Relaxed structures: PuPt2

In PuPt2, every Pt atom was replaced by Al, Mn, Co or Zn. Each began in the structure of PuPt2, and the atoms and the lattice relaxed within its symmetry.

PuPt2 (Fd-3m), spin-polarized, relaxed in HSE12:
{"group": "Fd-3m", "origin": 2, "cell": {"a": 7.672}, "sites": [["Pt", "16d", 0, 0, 0.5], ["Pu", "8a", 0.125, 0.125, 0.125]]}

PuAl2 (Fd-3m), spin-polarized, not the ground state, relaxed in PBEsol:
{"group": "Fd-3m", "origin": 2, "cell": {"a": 7.721}, "sites": [["Al", "16d", 0, 0, 0.5], ["Pu", "8a", 0.125, 0.125, 0.125]]}

PuAl2 (Fd-3m), spin-polarized, not the ground state, relaxed in r2SCAN:
{"group": "Fd-3m", "origin": 2, "cell": {"a": 7.83}, "sites": [["Al", "16d", 0, 0, 0.5], ["Pu", "8a", 0.125, 0.125, 0.125]]}

PuAl2 (Fd-3m), spin-polarized, not the ground state, relaxed in HSE06:
{"group": "Fd-3m", "origin": 2, "cell": {"a": 7.835}, "sites": [["Al", "16d", 0, 0, 0.5], ["Pu", "8a", 0.125, 0.125, 0.125]]}

PuCo2 (Fd-3m), spin-polarized, relaxed in PBEsol (doubtful):
{"group": "Fd-3m", "origin": 2, "cell": {"a": 6.92}, "sites": [["Co", "16d", 0, 0, 0.5], ["Pu", "8a", 0.125, 0.125, 0.125]]}

PuCo2 (Fd-3m), spin-polarized, relaxed in r2SCAN (doubtful):
{"group": "Fd-3m", "origin": 2, "cell": {"a": 7.059}, "sites": [["Co", "16d", 0, 0, 0.5], ["Pu", "8a", 0.125, 0.125, 0.125]]}

PuZn2 (Fd-3m), spin-polarized, relaxed in PBEsol:
{"group": "Fd-3m", "origin": 2, "cell": {"a": 7.531}, "sites": [["Pu", "8a", 0.125, 0.125, 0.125], ["Zn", "16d", 0, 0, 0.5]]}

PuZn2 (Fd-3m), spin-polarized, relaxed in r2SCAN:
{"group": "Fd-3m", "origin": 2, "cell": {"a": 7.675}, "sites": [["Pu", "8a", 0.125, 0.125, 0.125], ["Zn", "16d", 0, 0, 0.5]]}

PuZn2 (Fd-3m), spin-polarized, relaxed in HSE06:
{"group": "Fd-3m", "origin": 2, "cell": {"a": 7.771}, "sites": [["Pu", "8a", 0.125, 0.125, 0.125], ["Zn", "16d", 0, 0, 0.5]]}

PuZn2 (Fd-3m), spin-polarized, relaxed in HSE12:
{"group": "Fd-3m", "origin": 2, "cell": {"a": 7.77}, "sites": [["Pu", "8a", 0.125, 0.125, 0.125], ["Zn", "16d", 0, 0, 0.5]]}
